Relaxed structures: NaTbO2

In NaTbO2, every Tb atom was replaced by Sm or Er. Each began in the structure of NaTbO2, and the atoms and the lattice relaxed within its symmetry.

NaTbO2 (I41/amd), spin-polarized, relaxed in LDA+U (our DFT code):
{"group": "I4_1/amd", "origin": 2, "cell": {"a": 4.557, "c": 10.174}, "sites": [["Na", "4a", 0, 0.25, 0.875], ["O", "8e", 0, 0.25, 0.1518], ["Tb", "4b", 0, 0.25, 0.375]]}

NaSmO2 (I41/amd), spin-polarized, relaxed in PBEsol (VASP):
{"group": "I4_1/amd", "origin": 2, "cell": {"a": 4.659, "c": 10.518}, "sites": [["Na", "4a", 0, 0.25, 0.875], ["O", "8e", 0, 0.25, 0.1552], ["Sm", "4b", 0, 0.25, 0.375]]}

NaSmO2 (I41/amd), spin-polarized, relaxed in LDA+U (our DFT code):
{"group": "I4_1/amd", "origin": 2, "cell": {"a": 4.605, "c": 10.515}, "sites": [["Na", "4b", 0, 0.25, 0.375], ["O", "8e", 0, 0.25, 0.0973], ["Sm", "4a", 0, 0.25, 0.875]]}

NaErO2 (I41/amd), spin-polarized, relaxed in LDA+U (our DFT code):
{"group": "I4_1/amd", "origin": 2, "cell": {"a": 4.518, "c": 9.895}, "sites": [["Er", "4b", 0, 0.25, 0.375], ["Na", "4a", 0, 0.25, 0.875], ["O", "8e", 0, 0.25, 0.1511]]}
